Relaxed structures: MgPd6Au

In MgPd6Au, one Pd atom in 24 (next to 4 Au and 8 Pd) was replaced by Fe, Ni or Ag. All runs used one cell of 32 atoms, in which the atoms and the lattice relaxed.

Fe substituting for Pd (next to 4 Au and 8 Pd) in MgPd6Au (P4/mmm), 1 in 24, spin-polarized, relaxed in PBEsol (VASP):
{"group": "I4/mmm", "cell": {"a": 7.813, "c": 15.666}, "sites": [["Au", "8h", 0.2485, 0.2485, 0.5], ["Fe", "2b", 0, 0, 0.5], ["Mg", "8f", 0.25, 0.25, 0.25], ["Pd", "2a", 0, 0, 0], ["Pd", "4c", 0, 0.5, 0], ["Pd", "4d", 0, 0.5, 0.25], ["Pd", "4e", 0, 0, 0.2499], ["Pd", "16n", 0, 0.2474, 0.3754], ["Pd", "16n", 0, 0.2504, 0.126]]}

Ni substituting for Pd (next to 4 Au and 8 Pd) in MgPd6Au (P4/mmm), 1 in 24, spin-polarized, relaxed in PBEsol (VASP):
{"group": "I4/mmm", "cell": {"a": 7.799, "c": 15.653}, "sites": [["Au", "8h", 0.2467, 0.2467, 0.5], ["Mg", "8f", 0.25, 0.25, 0.25], ["Ni", "2b", 0, 0, 0.5], ["Pd", "2a", 0, 0, 0], ["Pd", "4c", 0, 0.5, 0], ["Pd", "4d", 0, 0.5, 0.25], ["Pd", "4e", 0, 0, 0.2493], ["Pd", "16n", 0, 0.2473, 0.3746], ["Pd", "16n", 0, 0.2507, 0.1258]]}

Ag substituting for Pd (next to 4 Au and 8 Pd) in MgPd6Au (P4/mmm), 1 in 24, relaxed in PBEsol (VASP):
{"group": "I4/mmm", "cell": {"a": 7.834, "c": 15.703}, "sites": [["Ag", "2b", 0, 0, 0.5], ["Au", "8h", 0.249, 0.249, 0], ["Mg", "8f", 0.25, 0.25, 0.25], ["Pd", "2a", 0, 0, 0], ["Pd", "4c", 0, 0.5, 0], ["Pd", "4d", 0, 0.5, 0.25], ["Pd", "4e", 0, 0, 0.2501], ["Pd", "16n", 0, 0.25, 0.1265], ["Pd", "16n", 0, 0.251, 0.373]]}
